Relaxed structures: Mo3ReS4Se4

One point defect at a time was put into Mo3ReS4Se4: Se-on-Mo antisite (site 3 of 3); H interstitial. The perfect cell has 24 atoms. Its lattice was held, and the atoms relaxed.

Mo3ReS4Se4 (Pmm2), relaxed in r2SCAN+D3(BJ):
{"group": "Pmm2", "cell": {"a": 3.216, "b": 12.688, "c": 5.633}, "sites": [["Mo", "1b", 0, 0.5, 0.6767], ["Mo", "1c", 0.5, 0, 0.802], ["Mo", "1d", 0.5, 0.5, 0.1641], ["Re", "1a", 0, 0, 0.3582], ["S", "2g", 0, 0.1264, 0.6635], ["S", "2h", 0.5, 0.3783, 0.8373], ["Se", "2g", 0, 0.3685, 0.3385], ["Se", "2h", 0.5, 0.1254, 0.1601]]}

Mo3ReS4Se4 (Pmm2), relaxed in rVV10:
{"group": "Pmm2", "cell": {"a": 3.264, "b": 12.79, "c": 5.724}, "sites": [["Mo", "1b", 0, 0.5, 0.6783], ["Mo", "1c", 0.5, 0, 0.8002], ["Mo", "1d", 0.5, 0.5, 0.1647], ["Re", "1a", 0, 0, 0.3578], ["S", "2g", 0, 0.1277, 0.6628], ["S", "2h", 0.5, 0.3775, 0.8384], ["Se", "2g", 0, 0.3671, 0.3399], ["Se", "2h", 0.5, 0.1271, 0.1584]]}

A neutral Se-on-Mo antisite (site 3 of 3) in Mo3ReS4Se4 (Pmm2), 24-atom cell, relaxed in r2SCAN+D3(BJ):
{"group": "Amm2", "cell": {"a": 12.688, "b": 6.432, "c": 11.267}, "sites": [["Mo", "2b", 0.5, 0, 0.6651], ["Mo", "4d", 0, 0.2429, 0.0976], ["Mo", "4e", 0.5, 0.2415, 0.4217], ["Re", "2a", 0, 0, 0.3183], ["Re", "2a", 0, 0, 0.8324], ["S", "4c", 0.1215, 0, 0.6728], ["S", "4c", 0.1287, 0, 0.1681], ["S", "8f", 0.3732, 0.233, 0.583], ["Se", "2b", 0.5, 0, 0.1087], ["Se", "4c", 0.3684, 0, 0.3362], ["Se", "4c", 0.3702, 0, 0.8339], ["Se", "8f", 0.1271, 0.2449, 0.4208]]}

A neutral Se-on-Mo antisite (site 3 of 3) in Mo3ReS4Se4 (Pmm2), 24-atom cell, relaxed in rVV10:
{"group": "Amm2", "cell": {"a": 12.79, "b": 6.529, "c": 11.448}, "sites": [["Mo", "2b", 0.5, 0, 0.6648], ["Mo", "4d", 0, 0.2435, 0.0982], ["Mo", "4e", 0.5, 0.2408, 0.4216], ["Re", "2a", 0, 0, 0.3194], ["Re", "2a", 0, 0, 0.832], ["S", "4c", 0.1227, 0, 0.6729], ["S", "4c", 0.1293, 0, 0.1686], ["S", "8f", 0.3714, 0.2314, 0.5823], ["Se", "2b", 0.5, 0, 0.108], ["Se", "4c", 0.3668, 0, 0.3352], ["Se", "4c", 0.369, 0, 0.8338], ["Se", "8f", 0.129, 0.2455, 0.4214]]}

A neutral H interstitial in Mo3ReS4Se4 (Pmm2), 24-atom cell, relaxed in r2SCAN+D3(BJ):
25
Lattice="-6.4323 0 0 3.2162 0 5.6334 0 12.6882 0" pbc="T T T"
S -4.733 4.835 0.974
S -1.57 4.835 0.974
S -4.733 7.978 0.974
S -1.57 7.978 0.974
Mo -4.74 0.062 1.165
Mo -1.565 0.062 1.168
S -3.154 1.699 1.928
S 0.065 1.661 1.94
Mo -3.151 6.406 1.854
Mo 0.064 6.406 1.865
S -3.154 11.114 1.928
S 0.065 11.151 1.94
Re -3.156 0.062 3.614
Re 0.068 0.062 3.666
Se 0.065 4.699 3.745
Se 0.065 8.114 3.745
Se -3.151 4.721 3.75
Se -3.151 8.092 3.75
Mo -1.487 6.406 4.745
Mo 1.617 6.406 4.746
Se -1.555 1.647 4.769
Se 1.683 1.65 4.775
Se -1.555 11.165 4.769
Se 1.683 11.162 4.775
H -3.151 6.406 5.609

A neutral H interstitial in Mo3ReS4Se4 (Pmm2), 24-atom cell, relaxed in rVV10:
25
Lattice="-6.5286 0 0 3.2643 0 5.7239 0 12.7899 0" pbc="T T T"
S -4.802 4.86 0.983
S -1.596 4.86 0.983
S -4.802 8.055 0.983
S -1.596 8.055 0.983
Mo -4.82 0.063 1.197
Mo -1.578 0.063 1.199
Mo -3.199 6.458 1.876
Mo 0.065 6.458 1.884
S -3.2 1.72 1.968
S 0.066 1.7 1.974
S -3.2 11.195 1.968
S 0.066 11.215 1.974
Re -3.201 0.063 3.688
Re 0.067 0.063 3.714
Se -3.199 4.736 3.8
Se 0.065 4.718 3.797
Se -3.199 8.18 3.8
Se 0.065 8.197 3.797
Mo -1.514 6.458 4.817
Mo 1.645 6.458 4.817
Se -1.572 1.68 4.858
Se 1.703 1.682 4.861
Se -1.572 11.235 4.858
Se 1.703 11.233 4.861
H -3.199 6.458 5.693
